Computed properties of TaAg4W3 (Im-3m)

TaAg4W3 was built from W (Im-3m) by replacing 62.5% of the W by Mo in an ordered pattern, then replacing Mo by Ta, then replacing 80% of the Ta by Ag in an ordered pattern.

Structure relaxed by PBE in the program VASP. Relaxed separately: the machine-learned potential PET-OMat-S.

Computing times, on virtual CPUs of a shared server
Method | k-points | One run
PBE (VASP) | 8×8×8 | 3.5 min on 1 CPU
PET-OMat-S | n/a | under 1 s on 1 CPU
One run is the wall time to compute the 8-atom cell from scratch, at fixed geometry with those k-points, plus any analysis of its bands, orbitals and charges, which differs between methods.

A machine-learned potential finds that this structure, once disturbed, distorts and gains at least 512 meV per atom. The density of states is a broadened average over interpolated bands, and can be 20% or more from the value at the Fermi level itself.

The crystal is cubic (Im-3m). Its primitive cell in POSCAR format:
TaAg4W3
1.0
-3.2358 3.2358 3.2358
3.2358 -3.2358 3.2358
3.2358 3.2358 -3.2358
Ag W Ta
4 3 1
Direct
0 0 0
0 0.5 0.5
0.5 0 0.5
0.5 0.5 0
0 0 0.5
0 0.5 0
0.5 0.5 0.5
0.5 0 0

Method | Formation energy (eV/atom) | Volume per atom (Å³) | Density of states within 0.4 eV of E_F (states/eV per atom)
PBE | 1.042 | 16.94 | 1.08
PET-OMat-S | 1.028 | 16.88 | n/a

It has no band gap in PBE.

At 0 K, PET-OMat-S finds it unstable against strain. In PBE it is unstable against its elements.